Relaxed structures: EuH2

In EuH2, every Eu atom was replaced by Sr or Ba. Each began in the structure of EuH2, and the atoms and the lattice relaxed within its symmetry.

EuH2 (Fm-3m), spin-polarized, relaxed in PBE+U (ABINIT):
{"group": "Fm-3m", "cell": {"a": 5.769}, "sites": [["Eu", "4a", 0, 0, 0], ["H", "8c", 0.25, 0.25, 0.25]]}

EuH2 (Fm-3m), spin-polarized, relaxed in r2SCAN (VASP):
{"group": "Fm-3m", "cell": {"a": 5.587}, "sites": [["Eu", "4a", 0, 0, 0], ["H", "8c", 0.25, 0.25, 0.25]]}

SrH2 (Fm-3m), relaxed in PBE+U (ABINIT):
{"group": "Fm-3m", "cell": {"a": 5.868}, "sites": [["H", "8c", 0.25, 0.25, 0.25], ["Sr", "4a", 0, 0, 0]]}

BaH2 (Fm-3m), relaxed in PBEsol (VASP):
{"group": "Fm-3m", "cell": {"a": 6.239}, "sites": [["Ba", "4a", 0, 0, 0], ["H", "8c", 0.25, 0.25, 0.25]]}

BaH2 (Fm-3m), relaxed in PBE+U (ABINIT):
{"group": "Fm-3m", "cell": {"a": 6.358}, "sites": [["Ba", "4a", 0, 0, 0], ["H", "8c", 0.25, 0.25, 0.25]]}
